Relaxed structures: BiIn2SbTe6

Biaxial strain was applied to BiIn2SbTe6 in the (001) plane. Positive strain is tensile. Indices refer to the conventional cell of the ordered crystal (Pm). On the hexagonal axes of the simpler crystal in which Sb and Bi aren't told apart, (001) is of the type {0001}. The atoms and the rest of the lattice relaxed, so that the only stress is the imposed one.

BiIn2SbTe6 (Pm), -3% biaxial strain in the (001) plane, relaxed in r2SCAN+D3(BJ):
{"group": "Pm", "cell": {"a": 7.212, "b": 4.171, "c": 10.798, "beta": 102.79}, "sites": [["Bi", "1a", 0.6056, 0, 0.8126], ["In", "1a", 0.3993, 0, 0.1984], ["In", "1b", 0.8963, 0.5, 0.191], ["Sb", "1b", 0.1008, 0.5, 0.8075], ["Te", "1a", 0.0069, 0, 0.0104], ["Te", "1a", 0.2082, 0, 0.6435], ["Te", "1a", 0.782, 0, 0.3401], ["Te", "1b", 0.278, 0.5, 0.3426], ["Te", "1b", 0.5015, 0.5, 0.0127], ["Te", "1b", 0.7214, 0.5, 0.6411]]}

BiIn2SbTe6 (Pm), -3% biaxial strain in the (001) plane, relaxed in rVV10:
{"group": "Pm", "cell": {"a": 7.384, "b": 4.284, "c": 10.726, "beta": 103.59}, "sites": [["Bi", "1a", 0.6025, 0, 0.8076], ["In", "1a", 0.401, 0, 0.2052], ["In", "1b", 0.8979, 0.5, 0.1956], ["Sb", "1b", 0.098, 0.5, 0.8014], ["Te", "1a", 0.0095, 0, 0.01], ["Te", "1a", 0.204, 0, 0.6335], ["Te", "1a", 0.7874, 0, 0.3499], ["Te", "1b", 0.2826, 0.5, 0.3541], ["Te", "1b", 0.5025, 0.5, 0.0116], ["Te", "1b", 0.7147, 0.5, 0.631]]}

BiIn2SbTe6 (Pm), -1.5% biaxial strain in the (001) plane, relaxed in r2SCAN+D3(BJ):
{"group": "Pm", "cell": {"a": 7.324, "b": 4.236, "c": 10.667, "beta": 103.29}, "sites": [["Bi", "1a", 0.6049, 0, 0.8116], ["In", "1a", 0.3993, 0, 0.1989], ["In", "1b", 0.8967, 0.5, 0.1919], ["Sb", "1b", 0.1006, 0.5, 0.808], ["Te", "1a", 0.0069, 0, 0.01], ["Te", "1a", 0.207, 0, 0.6442], ["Te", "1a", 0.7819, 0, 0.3398], ["Te", "1b", 0.2788, 0.5, 0.3426], ["Te", "1b", 0.5022, 0.5, 0.0117], ["Te", "1b", 0.7218, 0.5, 0.6412]]}

BiIn2SbTe6 (Pm), -1.5% biaxial strain in the (001) plane, relaxed in rVV10:
{"group": "Pm", "cell": {"a": 7.499, "b": 4.351, "c": 10.583, "beta": 104.22}, "sites": [["Bi", "1a", 0.6013, 0, 0.8062], ["In", "1a", 0.4002, 0, 0.2057], ["In", "1b", 0.898, 0.5, 0.1973], ["Sb", "1b", 0.0976, 0.5, 0.8015], ["Te", "1a", 0.0102, 0, 0.0096], ["Te", "1a", 0.2027, 0, 0.6333], ["Te", "1a", 0.787, 0, 0.3503], ["Te", "1b", 0.2837, 0.5, 0.3547], ["Te", "1b", 0.5046, 0.5, 0.0107], ["Te", "1b", 0.7148, 0.5, 0.6307]]}

BiIn2SbTe6 (Pm), +1.5% biaxial strain in the (001) plane, relaxed in r2SCAN+D3(BJ):
{"group": "Pm", "cell": {"a": 7.547, "b": 4.365, "c": 10.372, "beta": 104.41}, "sites": [["Bi", "1a", 0.6031, 0, 0.8094], ["In", "1a", 0.3991, 0, 0.2007], ["In", "1b", 0.8969, 0.5, 0.1945], ["Sb", "1b", 0.0996, 0.5, 0.8075], ["Te", "1a", 0.0077, 0, 0.0091], ["Te", "1a", 0.205, 0, 0.6441], ["Te", "1a", 0.7818, 0, 0.3405], ["Te", "1b", 0.2803, 0.5, 0.3437], ["Te", "1b", 0.5046, 0.5, 0.0099], ["Te", "1b", 0.722, 0.5, 0.6406]]}

BiIn2SbTe6 (Pm), +1.5% biaxial strain in the (001) plane, relaxed in rVV10:
{"group": "Pm", "cell": {"a": 7.728, "b": 4.483, "c": 10.306, "beta": 106.12}, "sites": [["Bi", "1a", 0.5966, 0, 0.8035], ["In", "1a", 0.3988, 0, 0.2086], ["In", "1b", 0.8978, 0.5, 0.201], ["Sb", "1b", 0.0941, 0.5, 0.8003], ["Te", "1a", 0.0155, 0, 0.0079], ["Te", "1a", 0.198, 0, 0.6316], ["Te", "1a", 0.7886, 0, 0.3522], ["Te", "1b", 0.2872, 0.5, 0.3573], ["Te", "1b", 0.5117, 0.5, 0.0083], ["Te", "1b", 0.7118, 0.5, 0.6292]]}

BiIn2SbTe6 (Pm), +3% biaxial strain in the (001) plane, relaxed in r2SCAN+D3(BJ):
{"group": "Pm", "cell": {"a": 7.657, "b": 4.429, "c": 10.213, "beta": 105.16}, "sites": [["Bi", "1a", 0.6011, 0, 0.8081], ["In", "1a", 0.3991, 0, 0.2023], ["In", "1b", 0.897, 0.5, 0.196], ["Sb", "1b", 0.0979, 0.5, 0.8067], ["Te", "1a", 0.0092, 0, 0.0086], ["Te", "1a", 0.2034, 0, 0.6432], ["Te", "1a", 0.7828, 0, 0.3415], ["Te", "1b", 0.2818, 0.5, 0.345], ["Te", "1b", 0.5068, 0.5, 0.0089], ["Te", "1b", 0.721, 0.5, 0.6398]]}

BiIn2SbTe6 (Pm), +3% biaxial strain in the (001) plane, relaxed in rVV10:
{"group": "Pm", "cell": {"a": 7.843, "b": 4.549, "c": 10.202, "beta": 107.48}, "sites": [["Bi", "1a", 0.593, 0, 0.802], ["In", "1a", 0.3976, 0, 0.2113], ["In", "1b", 0.8973, 0.5, 0.2039], ["Sb", "1b", 0.091, 0.5, 0.7996], ["Te", "1a", 0.0207, 0, 0.0059], ["Te", "1a", 0.1943, 0, 0.6304], ["Te", "1a", 0.7901, 0, 0.3534], ["Te", "1b", 0.2894, 0.5, 0.3589], ["Te", "1b", 0.5177, 0.5, 0.0062], ["Te", "1b", 0.7088, 0.5, 0.6283]]}

BiIn2SbTe6 (Pm), +3% biaxial strain in the (001) plane, other dimensions held, relaxed in r2SCAN+D3(BJ):
{"group": "Pm", "cell": {"a": 7.659, "b": 4.429, "c": 10.54, "beta": 104.2}, "sites": [["Bi", "1a", 0.605, 0, 0.8129], ["In", "1a", 0.3973, 0, 0.198], ["In", "1b", 0.8937, 0.5, 0.1914], ["Sb", "1b", 0.1007, 0.5, 0.8114], ["Te", "1a", 0.0071, 0, 0.0078], ["Te", "1a", 0.2086, 0, 0.6529], ["Te", "1a", 0.7777, 0, 0.3331], ["Te", "1b", 0.2758, 0.5, 0.3349], ["Te", "1b", 0.5062, 0.5, 0.0084], ["Te", "1b", 0.7278, 0.5, 0.6493]]}

BiIn2SbTe6 (Pm), +3% biaxial strain in the (001) plane, other dimensions held, relaxed in rVV10:
{"group": "Pm", "cell": {"a": 7.841, "b": 4.549, "c": 10.458, "beta": 105.45}, "sites": [["Bi", "1a", 0.5982, 0, 0.8056], ["In", "1a", 0.3954, 0, 0.2074], ["In", "1b", 0.8937, 0.5, 0.1996], ["Sb", "1b", 0.0953, 0.5, 0.8027], ["Te", "1a", 0.0156, 0, 0.0066], ["Te", "1a", 0.2039, 0, 0.6385], ["Te", "1a", 0.7828, 0, 0.3462], ["Te", "1b", 0.2813, 0.5, 0.3504], ["Te", "1b", 0.514, 0.5, 0.0066], ["Te", "1b", 0.7198, 0.5, 0.6364]]}
